Relaxed structures: NiSi

Films of NiSi with (100) faces were cut to different thicknesses. Each has the bulk's composition, and bare surfaces. The in-plane lattice was held at the bulk's, and all atoms relaxed.

The (100) surface of NiSi (Pnma), 5.1 Å film, relaxed in PBEsol (VASP):
8
Lattice="3.3522 0 0 0 5.5066 0 0 0 17.3884" pbc="T T F"
Si 2.514 5.018 6.623
Ni 2.514 1.726 7.39
Ni 0.838 3.744 7.481
Si 0.838 0.524 8.273
Si 2.514 3.278 9.115
Ni 2.514 0.991 9.908
Ni 0.838 4.48 9.999
Si 0.838 2.265 10.766

The (100) surface of NiSi (Pnma), 7.7 Å film, relaxed in PBEsol (VASP):
12
Lattice="3.3522 0 0 0 5.5066 0 0 0 19.9466" pbc="T T F"
Si 2.514 4.98 6.632
Ni 2.514 1.692 7.356
Ni 0.838 3.725 7.506
Si 0.838 0.532 8.259
Si 2.514 3.193 9.065
Ni 2.514 0.995 9.957
Ni 0.838 4.512 9.99
Si 0.838 2.314 10.881
Si 2.514 4.975 11.687
Ni 2.514 1.781 12.441
Ni 0.838 3.815 12.59
Si 0.838 0.526 13.315

The (100) surface of NiSi (Pnma), 10.2 Å film, relaxed in PBEsol (VASP):
16
Lattice="3.3522 0 0 0 5.5066 0 0 0 22.5048" pbc="T T F"
Si 2.514 5 6.62
Ni 2.514 1.697 7.388
Ni 0.838 3.746 7.508
Si 0.838 0.523 8.26
Si 2.514 3.22 9.068
Ni 2.514 1.026 9.928
Ni 0.838 4.518 10.015
Si 0.838 2.296 10.871
Si 2.514 5.05 11.634
Ni 2.514 1.765 12.49
Ni 0.838 3.779 12.577
Si 0.838 0.467 13.437
Si 2.514 3.277 14.245
Ni 2.514 0.993 14.996
Ni 0.838 4.451 15.117
Si 0.838 2.247 15.885
